Computed properties of SnGeS2Se2 (Pm)

The starting structure is that of SnSe2 (P-3m1), with half of the Se replaced by S and half of the Sn replaced by Ge in one ordered arrangement.

GPAW relaxed the cell in PBE+D3(BJ), with GPAW's PBE PAW data sets, plane waves to 550 eV, Gaussian smearing of 0.02 eV, D3(BJ) dispersion. That geometry also served for the hybrid HSE06@PBE (GPAW) and r2SCAN (VASP).

Computing times, on virtual CPUs of a shared server
Method | k-points | One run
PBE+D3(BJ) (GPAW) | 4×7×4 | 2 min on 2 CPUs
r2SCAN (VASP) | 4×7×4 | not given
HSE06@PBE (GPAW) | 2×4×2 | 70 s on 2 CPUs
One run is the wall time to compute the 6-atom cell from scratch, at fixed geometry with those k-points, plus any analysis of its bands, orbitals and charges, which differs between methods.

The HSE06@PBE k-mesh misses a band edge, which was reached by a step of 0.21 eV along the PBE+D3(BJ) bands. The formation energy's elemental references include the S8 molecule. In r2SCAN, the conduction edge lies off the points of symmetry and was only roughly located, which at times puts the electron mass 10% or more off.

The crystal is monoclinic (Pm). Its primitive cell in extended XYZ format, in Å:
6
Lattice="5.8567 0 -0.0043 0 3.6301 0 -0.0058 0 6.3011" pbc="T T T"
S 4.351 0 4.3
S 4.419 1.815 0.953
Ge 5.828 0 6.294
Se 1.491 1.815 5.317
Se 1.536 0 2.026
Sn 5.782 1.815 3.146

Sn has 3 S at 2.58 and 3 Se at 2.67 Å; Ge has 3 S at 2.48 to 2.49 and 3 Se at 2.56 Å.

Band gap (eV): PBE+D3(BJ) gives 0.27, HSE06@PBE gives 0.86, r2SCAN gives 0.52
Formation energy (eV/atom): PBE+D3(BJ) gives −0.332
Volume per atom (Å³): PBE+D3(BJ) gives 22.33
Harmonic-mean electron mass (m_e): r2SCAN gives 0.417